Relaxed structures: SnSi5C6

In SnSi5C6, one Si atom in 15 (site 2 of 2) was replaced by Al, Fe or Ge. All runs used one cell of 36 atoms, in which the atoms and the lattice relaxed.

Al substituting for Si (site 2 of 2) in SnSi5C6 (P31m), 1 in 15, relaxed in r2SCAN (VASP):
36
Lattice="5.4689 0 5.1894 -2.7358 4.7482 5.1908 -2.7358 -4.7482 5.1908" pbc="T T T"
C -0.093 0 0.452
Sn -0.007 0 2.586
C -1.007 -1.76 3.293
C 2.03 0 3.285
C -1.007 1.76 3.293
Si -0.922 -1.633 5.185
Si 1.872 0 5.18
Si -0.922 1.633 5.185
C -0.007 0 5.616
C 0.038 -3.087 5.91
C -2.731 -1.593 5.86
C 2.73 -1.587 5.875
C -2.731 1.593 5.86
C 2.73 1.587 5.875
C 0.038 3.087 5.91
Si 0.002 -3.15 7.79
Si -2.739 -1.577 7.783
Si 2.733 -1.583 7.799
Sn -0.009 0 7.783
Si -2.739 1.577 7.783
Si 2.733 1.583 7.799
Si 0.002 3.15 7.79
C -3.439 0 8.404
C 1.726 -2.992 8.491
C -1.016 -1.754 8.492
C 2.021 0 8.481
C -1.016 1.754 8.492
C 1.726 2.992 8.491
Si 1.792 -3.132 10.376
Si -0.95 -1.629 10.383
Al -3.589 0 10.38
Si 1.871 0 10.375
Si -0.95 1.629 10.383
Si 1.792 3.132 10.376
C -0.01 0 10.811
Sn 0.001 0 12.981

Al substituting for Si (site 2 of 2) in SnSi5C6 (P31m), 1 in 15, relaxed in PBE (VASP):
36
Lattice="5.4983 0 5.2194 -2.7509 4.7736 5.2212 -2.7509 -4.7736 5.2212" pbc="T T T"
C -0.094 0 0.453
Sn -0.007 0 2.6
C -1.014 -1.772 3.314
C 2.043 0 3.305
C -1.014 1.772 3.314
Si -0.927 -1.642 5.216
Si 1.882 0 5.21
Si -0.927 1.642 5.216
C -0.007 0 5.646
C 0.039 -3.103 5.946
C -2.745 -1.602 5.895
C 2.745 -1.596 5.91
C -2.745 1.602 5.895
C 2.745 1.596 5.91
C 0.039 3.103 5.946
Si 0.002 -3.167 7.836
Si -2.754 -1.586 7.827
Si 2.747 -1.591 7.844
Sn -0.009 0 7.826
Si -2.754 1.586 7.827
Si 2.747 1.591 7.844
Si 0.002 3.167 7.836
C 1.734 -3.007 8.542
C -1.023 -1.765 8.543
C -3.456 0 8.452
C 2.034 0 8.532
C -1.023 1.765 8.543
C 1.734 3.007 8.542
Si 1.801 -3.148 10.437
Si -0.956 -1.638 10.444
Al -3.609 0 10.44
Si 1.881 0 10.437
Si -0.956 1.638 10.444
Si 1.801 3.148 10.437
C -0.011 0 10.872
Sn 0 0 13.054

Fe substituting for Si (site 2 of 2) in SnSi5C6 (P31m), 1 in 15, spin-polarized, relaxed in r2SCAN (VASP):
36
Lattice="5.4971 0 5.175 -2.731 4.7567 5.1564 -2.731 -4.7567 5.1564" pbc="T T T"
C -0.101 0 0.402
Sn 0.022 0 2.574
C -1.006 -1.751 3.265
C 2.054 0 3.261
C -1.006 1.751 3.265
Si -0.916 -1.622 5.155
Si 1.891 0 5.155
Si -0.916 1.622 5.155
C 0.011 0 5.576
C -2.73 -1.584 5.836
C 2.754 -1.586 5.847
C -2.73 1.584 5.836
C 2.754 1.586 5.847
C 0.062 -3.074 5.865
C 0.062 3.074 5.865
Sn 0.017 0 7.741
Si 0.028 -3.155 7.757
Si -2.721 -1.603 7.766
Si 2.762 -1.58 7.765
Si -2.721 1.603 7.766
Si 2.762 1.58 7.765
Si 0.028 3.155 7.757
C 1.751 -2.987 8.44
C -0.996 -1.758 8.436
C -3.45 0 8.384
C 2.046 0 8.438
C -0.996 1.758 8.436
C 1.751 2.987 8.44
Si 1.811 -3.117 10.319
Si -0.918 -1.632 10.321
Fe -3.593 0 10.347
Si 1.897 0 10.327
Si -0.918 1.632 10.321
Si 1.811 3.117 10.319
C 0.02 0 10.752
Sn 0.009 0 12.92

Fe substituting for Si (site 2 of 2) in SnSi5C6 (P31m), 1 in 15, spin-polarized, relaxed in PBE (VASP) (doubtful):
36
Lattice="5.5165 0 5.1908 -2.7529 4.7719 5.1851 -2.7529 -4.7719 5.1851" pbc="T T T"
C -0.08 0 0.4
Sn 0.016 0 2.58
C -1.018 -1.757 3.279
C 2.057 0 3.274
C -1.018 1.757 3.279
Si -0.941 -1.635 5.174
Si 1.891 0 5.175
Si -0.941 1.635 5.174
C 0.003 0 5.601
C 0.041 -3.12 5.875
C -2.754 -1.588 5.872
C 2.754 -1.592 5.868
C -2.754 1.588 5.872
C 2.754 1.592 5.868
C 0.041 3.12 5.875
Si 0.014 -3.171 7.791
Si -2.748 -1.602 7.811
Si 2.762 -1.586 7.794
Sn 0.007 0 7.774
Si -2.748 1.602 7.811
Si 2.762 1.586 7.794
Si 0.014 3.171 7.791
C 1.745 -2.997 8.476
C -1.01 -1.766 8.472
C -3.452 0 8.494
C 2.046 0 8.475
C -1.01 1.766 8.472
C 1.745 2.997 8.476
Si 1.805 -3.125 10.367
Si -0.936 -1.63 10.363
Fe -3.651 0 10.417
Si 1.893 0 10.373
Si -0.936 1.63 10.363
Si 1.805 3.125 10.367
C 0.012 0 10.807
Sn 0.01 0 12.995

Ge substituting for Si (site 2 of 2) in SnSi5C6 (P31m), 1 in 15, relaxed in r2SCAN (VASP):
36
Lattice="5.4766 0 5.1856 -2.7372 4.7433 5.1844 -2.7372 -4.7433 5.1844" pbc="T T T"
C -0.066 0 0.449
Sn -0.006 0 2.605
C -1.012 -1.759 3.289
C 2.028 0 3.28
C -1.012 1.759 3.289
Si -0.932 -1.616 5.176
Si 1.876 0 5.176
Si -0.932 1.616 5.176
C 0 0 5.61
C 0.032 -3.107 5.893
C -2.734 -1.587 5.86
C 2.739 -1.582 5.87
C -2.734 1.587 5.86
C 2.739 1.582 5.87
C 0.032 3.107 5.893
Si 0.005 -3.153 7.806
Si -2.734 -1.588 7.78
Si 2.74 -1.582 7.799
Sn 0 0 7.779
Si -2.734 1.588 7.78
Si 2.74 1.582 7.799
Si 0.005 3.153 7.806
C -3.452 0 8.397
C 1.729 -2.987 8.477
C -1.015 -1.752 8.476
C 2.027 0 8.47
C -1.015 1.752 8.476
C 1.729 2.987 8.477
Si 1.793 -3.119 10.363
Si -0.93 -1.631 10.363
Ge -3.598 0 10.36
Si 1.876 0 10.361
Si -0.93 1.631 10.363
Si 1.793 3.119 10.363
C -0.003 0 10.791
Sn -0.01 0 12.952

Ge substituting for Si (site 2 of 2) in SnSi5C6 (P31m), 1 in 15, relaxed in PBE (VASP):
36
Lattice="5.5076 0 5.215 -2.7528 4.7702 5.2139 -2.7528 -4.7702 5.2139" pbc="T T T"
C -0.067 0 0.449
Sn -0.007 0 2.619
C -1.018 -1.771 3.309
C 2.042 0 3.299
C -1.018 1.771 3.309
Si -0.937 -1.624 5.207
Si 1.886 0 5.206
Si -0.937 1.624 5.207
C 0.001 0 5.64
C 0.033 -3.123 5.927
C -2.749 -1.596 5.893
C 2.754 -1.591 5.904
C -2.749 1.596 5.893
C 2.754 1.591 5.904
C 0.033 3.123 5.927
Si -2.749 -1.597 7.823
Si 2.755 -1.591 7.842
Sn 0 0 7.823
Si -2.749 1.597 7.823
Si 2.755 1.591 7.842
Si 0.005 -3.17 7.85
Si 0.005 3.17 7.85
C -3.47 0 8.443
C 1.737 -3.003 8.527
C -1.022 -1.764 8.525
C 2.041 0 8.52
C -1.022 1.764 8.525
C 1.737 3.003 8.527
Si 1.803 -3.136 10.423
Si -0.935 -1.641 10.423
Ge -3.618 0 10.418
Si 1.886 0 10.421
Si -0.935 1.641 10.423
Si 1.803 3.136 10.423
C -0.004 0 10.85
Sn -0.011 0 13.024
